Relaxed structures: MnAl6

In MnAl6, one Mn atom in 4 was replaced by Cr, Ni or Mo. All runs used one cell of 28 atoms, in which the atoms and the lattice relaxed.

Cr substituting for Mn in MnAl6 (Cmcm), 1 in 4, relaxed in r2SCAN:
{"group": "Imm2", "cell": {"a": 7.503, "b": 17.543, "c": 6.415}, "sites": [["Al", "4c", 0.1823, 0, 0.7135], ["Al", "4c", 0.1848, 0.5, 0.7112], ["Al", "4d", 0, 0.0746, 0.3599], ["Al", "4d", 0, 0.1757, 0.6392], ["Al", "4d", 0, 0.3251, 0.6421], ["Al", "4d", 0, 0.4252, 0.3609], ["Al", "8e", 0.1724, 0.1253, 0.0002], ["Al", "8e", 0.1728, 0.3743, 0.0005], ["Al", "8e", 0.183, 0.2494, 0.2869], ["Cr", "2b", 0, 0.5, 0.0396], ["Mn", "2a", 0, 0, 0.0423], ["Mn", "4d", 0, 0.2494, 0.957]]}

Cr substituting for Mn in MnAl6 (Cmcm), 1 in 4, relaxed in PBEsol:
{"group": "Imm2", "cell": {"a": 7.508, "b": 17.561, "c": 6.43}, "sites": [["Al", "4c", 0.1819, 0, 0.2854], ["Al", "4c", 0.1841, 0.5, 0.2875], ["Al", "4d", 0, 0.0746, 0.6398], ["Al", "4d", 0, 0.1756, 0.361], ["Al", "4d", 0, 0.325, 0.3586], ["Al", "4d", 0, 0.4252, 0.6388], ["Al", "8e", 0.1723, 0.1252, 0.9997], ["Al", "8e", 0.1726, 0.3744, 0.9996], ["Al", "8e", 0.1825, 0.2495, 0.7142], ["Cr", "2b", 0, 0.5, 0.9587], ["Mn", "2a", 0, 0, 0.9562], ["Mn", "4d", 0, 0.2494, 0.0444]]}

Ni substituting for Mn in MnAl6 (Cmcm), 1 in 4, relaxed in r2SCAN:
{"group": "Imm2", "cell": {"a": 7.437, "b": 17.46, "c": 6.426}, "sites": [["Al", "4c", 0.1808, 0, 0.712], ["Al", "4c", 0.1845, 0.5, 0.7041], ["Al", "4d", 0, 0.0745, 0.3577], ["Al", "4d", 0, 0.1775, 0.6435], ["Al", "4d", 0, 0.3278, 0.6511], ["Al", "4d", 0, 0.4229, 0.3528], ["Al", "8e", 0.175, 0.1244, 0.9987], ["Al", "8e", 0.1777, 0.3739, 0], ["Al", "8e", 0.182, 0.2514, 0.2911], ["Mn", "2a", 0, 0, 0.039], ["Mn", "4d", 0, 0.2498, 0.9627], ["Ni", "2b", 0, 0.5, 0.0341]]}

Ni substituting for Mn in MnAl6 (Cmcm), 1 in 4, relaxed in PBEsol:
{"group": "Imm2", "cell": {"a": 7.442, "b": 17.492, "c": 6.443}, "sites": [["Al", "4c", 0.1803, 0, 0.287], ["Al", "4c", 0.1844, 0.5, 0.2949], ["Al", "4d", 0, 0.0744, 0.6416], ["Al", "4d", 0, 0.1777, 0.3572], ["Al", "4d", 0, 0.3279, 0.3492], ["Al", "4d", 0, 0.423, 0.647], ["Al", "8e", 0.1749, 0.1245, 0.0015], ["Al", "8e", 0.1776, 0.3739, 0.9997], ["Al", "8e", 0.1817, 0.2512, 0.7099], ["Mn", "2a", 0, 0, 0.9597], ["Mn", "4d", 0, 0.2499, 0.0382], ["Ni", "2b", 0, 0.5, 0.9658]]}

Mo substituting for Mn in MnAl6 (Cmcm), 1 in 4, relaxed in r2SCAN:
{"group": "Imm2", "cell": {"a": 7.535, "b": 17.658, "c": 6.464}, "sites": [["Al", "4c", 0.1786, 0, 0.2832], ["Al", "4c", 0.1885, 0.5, 0.2981], ["Al", "4d", 0, 0.0743, 0.6393], ["Al", "4d", 0, 0.1755, 0.3617], ["Al", "4d", 0, 0.3239, 0.3568], ["Al", "4d", 0, 0.424, 0.6321], ["Al", "8e", 0.1718, 0.1258, 0.9985], ["Al", "8e", 0.1745, 0.3717, 0.0002], ["Al", "8e", 0.1826, 0.2494, 0.7139], ["Mn", "2a", 0, 0, 0.9566], ["Mn", "4d", 0, 0.2484, 0.0441], ["Mo", "2b", 0, 0.5, 0.9624]]}

Mo substituting for Mn in MnAl6 (Cmcm), 1 in 4, relaxed in PBEsol:
{"group": "Imm2", "cell": {"a": 7.538, "b": 17.667, "c": 6.477}, "sites": [["Al", "4c", 0.1784, 0, 0.7175], ["Al", "4c", 0.1876, 0.5, 0.7033], ["Al", "4d", 0, 0.0744, 0.3607], ["Al", "4d", 0, 0.1752, 0.6385], ["Al", "4d", 0, 0.3237, 0.6425], ["Al", "4d", 0, 0.4239, 0.3683], ["Al", "8e", 0.1718, 0.1258, 0.0017], ["Al", "8e", 0.1743, 0.3718, 0.9994], ["Al", "8e", 0.182, 0.2495, 0.2852], ["Mn", "2a", 0, 0, 0.0447], ["Mn", "4d", 0, 0.2484, 0.9546], ["Mo", "2b", 0, 0.5, 0.0394]]}
